Relaxed structures: Sn2TeS6

In Sn2TeS6, one S atom in 18 was replaced by N, P or Cl. All runs used one cell of 27 atoms, in which the atoms and the lattice relaxed.

Sn2TeS6 (P-31m), relaxed in optB88-vdW (CP2K):
{"group": "P-31m", "cell": {"a": 6.601, "c": 5.788}, "sites": [["S", "6k", 0, 0.3459, 0.7384], ["Sn", "2c", "1/3", "2/3", 0], ["Te", "1a", 0, 0, 0]]}

N substituting for S in Sn2TeS6 (P-31m), 1 in 18, relaxed in r2SCAN+D3(BJ) (our DFT code):
27
Lattice="3.1932 5.5032 5.9144 6.3636 0 -5.9016 -3.1932 5.5032 -5.9144" pbc="T T T"
S 4.256 3.653 -7.384
S 1.094 5.503 -7.43
S 4.256 7.353 -7.384
Sn 6.356 3.664 -5.86
Sn -0.049 3.768 -5.851
Te -2.903 5.503 -5.915
Te 3.178 5.503 -5.895
Sn -0.049 7.238 -5.851
Sn 6.356 7.343 -5.86
N -1.053 5.503 -5.078
S 5.275 1.913 -4.402
S 2.067 3.647 -4.399
S 5.346 5.503 -4.371
S 2.067 7.36 -4.399
S 5.275 9.093 -4.402
S 1.074 1.917 -1.532
S 7.31 5.503 -1.495
S 1.074 9.09 -1.532
S 4.236 3.612 -1.394
S 0.987 5.503 -1.444
S 4.236 7.395 -1.394
Sn 6.405 3.7 0.011
Sn 6.405 7.307 0.011
Te 3.201 5.503 0.073
S 2.059 3.509 1.546
S 5.38 5.503 1.548
S 2.059 7.497 1.546

N substituting for S in Sn2TeS6 (P-31m), 1 in 18, relaxed in rVV10 (our DFT code):
27
Lattice="3.2619 5.6292 5.8018 6.5102 0 -5.7944 -3.2619 5.6292 -5.8018" pbc="T T T"
S 1.124 5.629 -7.351
S 4.355 3.742 -7.315
S 4.355 7.516 -7.315
Te -2.958 5.629 -5.792
Te 3.256 5.629 -5.79
Sn 6.497 3.751 -5.748
Sn -0.04 3.854 -5.735
Sn -0.04 7.404 -5.735
Sn 6.497 7.508 -5.748
N -1.062 5.629 -4.941
S 5.388 1.967 -4.263
S 2.115 3.727 -4.261
S 2.115 7.532 -4.261
S 5.388 9.291 -4.263
S 5.471 5.629 -4.226
S 1.097 1.961 -1.549
S 1.002 5.629 -1.471
S 7.491 5.629 -1.525
S 1.097 9.297 -1.549
S 4.328 3.699 -1.429
S 4.328 7.559 -1.429
Sn 6.55 3.781 -0.001
Sn 6.55 7.477 -0.001
Te 3.27 5.629 0.069
S 2.106 3.598 1.571
S 5.499 5.629 1.564
S 2.106 7.66 1.571

N substituting for S in Sn2TeS6 (P-31m), 1 in 18, relaxed in optB88-vdW (CP2K):
27
Lattice="3.2743 5.6692 5.6948 6.5672 0 -5.705 -3.2743 5.6692 -5.6948" pbc="T T T"
S 1.135 5.669 -7.252
S 4.397 3.768 -7.227
S 4.397 7.571 -7.227
Sn 6.555 3.779 -5.666
Te -2.998 5.669 -5.68
Te 3.292 5.669 -5.693
Sn 6.555 7.56 -5.666
Sn -0.032 3.883 -5.626
Sn -0.032 7.455 -5.626
N -1.041 5.669 -4.82
S 5.433 1.99 -4.184
S 2.142 3.749 -4.16
S 2.142 7.589 -4.16
S 5.433 9.348 -4.184
S 5.53 5.669 -4.134
S 1.112 1.987 -1.55
S 0.999 5.669 -1.472
S 7.55 5.669 -1.529
S 1.112 9.351 -1.55
S 4.363 3.714 -1.436
S 4.363 7.625 -1.436
Sn 6.59 3.804 -0.019
Sn 6.59 7.534 -0.019
Te 3.289 5.669 0.069
S 2.117 3.626 1.565
S 5.555 5.669 1.552
S 2.117 7.713 1.565

P substituting for S in Sn2TeS6 (P-31m), 1 in 18, relaxed in r2SCAN+D3(BJ) (our DFT code):
27
Lattice="3.214 5.5485 5.9147 6.4239 0 -5.9131 -3.214 5.5485 -5.9147" pbc="T T T"
S 4.323 3.614 -7.406
S 1.035 5.549 -7.414
S 4.323 7.483 -7.406
Sn -0.009 3.736 -5.862
Te -3.128 5.549 -5.876
Te 3.2 5.549 -5.929
Sn -0.009 7.361 -5.862
S 5.353 1.873 -4.446
S 2.166 3.643 -4.414
S 5.432 5.549 -4.449
S 2.166 7.454 -4.414
S 5.353 9.224 -4.446
P -1.064 5.549 -4.346
S 1.089 1.907 -1.503
S 4.301 3.571 -1.459
S 0.994 5.549 -1.526
S 7.334 5.549 -1.499
S 4.301 7.526 -1.459
S 1.089 9.19 -1.503
Sn -0.001 3.697 -0.027
Sn 6.423 3.714 -0.011
Te 3.194 5.549 -0.008
Sn -0.001 7.4 -0.027
Sn 6.423 7.383 -0.011
S 2.095 3.699 1.473
S 5.397 5.549 1.487
S 2.095 7.398 1.473

P substituting for S in Sn2TeS6 (P-31m), 1 in 18, relaxed in rVV10 (our DFT code):
27
Lattice="3.2781 5.6801 5.764 6.5993 0 -5.7881 -3.2781 5.6801 -5.764" pbc="T T T"
S 4.446 3.692 -7.311
S 1.053 5.68 -7.292
S 4.446 7.669 -7.311
Te 3.299 5.68 -5.808
Sn 0.011 3.823 -5.702
Te -3.202 5.68 -5.726
Sn 0.011 7.537 -5.702
S 5.506 1.919 -4.288
S 2.252 3.734 -4.252
S 5.578 5.68 -4.312
S 2.252 7.626 -4.252
S 5.506 9.442 -4.288
P -1.071 5.68 -4.152
S 0.998 5.68 -1.58
S 1.123 1.958 -1.528
S 4.412 3.652 -1.489
S 7.504 5.68 -1.541
S 4.412 7.708 -1.489
S 1.123 9.402 -1.528
Sn 0 3.781 -0.039
Sn 6.584 3.799 -0.024
Te 3.277 5.68 -0.025
Sn 0 7.579 -0.039
Sn 6.584 7.561 -0.024
S 2.149 3.805 1.492
S 5.513 5.68 1.497
S 2.149 7.555 1.492

P substituting for S in Sn2TeS6 (P-31m), 1 in 18, relaxed in optB88-vdW (CP2K) (doubtful: it relaxed to a cell whose proportions differ from the given one's by over 8%):
27
Lattice="3.2898 5.7307 5.6093 6.6788 0 -5.664 -3.2898 5.7307 -5.6093" pbc="T T T"
S 4.511 3.715 -7.189
S 4.511 7.747 -7.189
S 1.032 5.731 -7.136
Te 3.354 5.731 -5.699
Te -3.226 5.731 -5.558
Sn 0.037 3.846 -5.531
Sn 0.037 7.615 -5.531
S 5.565 1.951 -4.158
S 5.643 5.731 -4.207
S 5.565 9.511 -4.158
S 2.303 3.762 -4.126
S 2.303 7.699 -4.126
P -1.034 5.731 -3.981
S 0.967 5.731 -1.611
S 7.557 5.731 -1.558
S 1.154 1.988 -1.506
S 4.461 3.681 -1.499
S 4.461 7.78 -1.499
S 1.154 9.474 -1.506
Te 3.319 5.731 -0.063
Sn 0 3.812 -0.045
Sn 6.645 3.835 -0.048
Sn 0 7.65 -0.045
Sn 6.645 7.626 -0.048
S 2.17 3.852 1.482
S 5.55 5.731 1.473
S 2.17 7.61 1.482

Cl substituting for S in Sn2TeS6 (P-31m), 1 in 18, relaxed in r2SCAN+D3(BJ) (our DFT code):
27
Lattice="3.2256 5.6139 5.9911 6.4179 0 -5.9723 -3.2256 5.6139 -5.9911" pbc="T T T"
S 4.313 3.685 -7.453
S 4.313 7.543 -7.453
S 0.919 5.614 -7.449
Sn 6.414 3.748 -5.969
Te 3.188 5.614 -5.956
Sn 6.414 7.48 -5.969
Sn 3.192 1.909 -5.945
Sn 3.192 9.319 -5.945
S 5.288 1.943 -4.481
S 2.048 3.691 -4.497
S 5.432 5.614 -4.479
S 2.048 7.537 -4.497
S 5.288 9.285 -4.481
Cl -0.865 5.614 -4.416
S 1.078 1.91 -1.465
S 4.354 3.759 -1.523
S 1.006 5.614 -1.467
S 7.543 5.614 -1.454
S 4.354 7.469 -1.523
S 1.078 9.318 -1.465
Sn 3.238 1.962 -0.088
Sn 3.238 9.266 -0.088
Te 3.227 5.614 0.016
Te 9.52 5.614 0.006
S 2.11 3.659 1.48
S 5.453 5.614 1.486
S 2.11 7.568 1.48

Cl substituting for S in Sn2TeS6 (P-31m), 1 in 18, relaxed in rVV10 (our DFT code):
27
Lattice="3.2818 5.738 5.8079 6.598 0 -5.8266 -3.2818 5.738 -5.8079" pbc="T T T"
S 4.427 3.779 -7.318
S 1.021 5.738 -7.322
S 4.427 7.697 -7.318
Sn 3.29 1.949 -5.77
Sn 6.596 3.828 -5.816
Te 3.296 5.738 -5.801
Sn 6.596 7.648 -5.816
Sn 3.29 9.527 -5.77
S 5.457 1.966 -4.297
S 2.114 3.771 -4.299
S 5.596 5.738 -4.294
S 2.114 7.705 -4.299
S 5.457 9.51 -4.297
Cl -0.937 5.738 -4.223
S 4.453 3.841 -1.575
S 4.453 7.635 -1.575
S 1.1 1.947 -1.513
S 1.039 5.738 -1.492
S 7.742 5.738 -1.512
S 1.1 9.528 -1.513
Sn 3.322 2.009 -0.121
Sn 3.322 9.467 -0.121
Te 3.289 5.738 0.007
Te 9.761 5.738 -0.05
S 2.174 3.746 1.502
S 5.573 5.738 1.506
S 2.174 7.73 1.502

Cl substituting for S in Sn2TeS6 (P-31m), 1 in 18, relaxed in optB88-vdW (CP2K):
27
Lattice="3.296 5.7661 5.7083 6.6502 0 -5.7402 -3.296 5.7661 -5.7083" pbc="T T T"
S 4.459 3.782 -7.224
S 1.054 5.766 -7.247
S 4.459 7.75 -7.224
Sn 3.325 1.954 -5.676
Sn 6.644 3.846 -5.729
Te 3.317 5.766 -5.698
Sn 6.644 7.686 -5.729
Sn 3.325 9.578 -5.676
S 5.501 1.979 -4.208
S 2.149 3.772 -4.198
S 5.657 5.766 -4.2
S 2.149 7.76 -4.198
S 5.501 9.553 -4.208
Cl -0.955 5.766 -4.116
S 4.497 3.857 -1.582
S 4.497 7.675 -1.582
S 1.091 1.962 -1.533
S 1.049 5.766 -1.496
S 7.78 5.766 -1.526
S 1.091 9.57 -1.533
Sn 3.345 2.019 -0.136
Te 9.849 5.766 -0.068
Sn 3.345 9.513 -0.136
Te 3.302 5.766 0.012
S 2.174 3.764 1.506
S 5.625 5.766 1.502
S 2.174 7.769 1.506
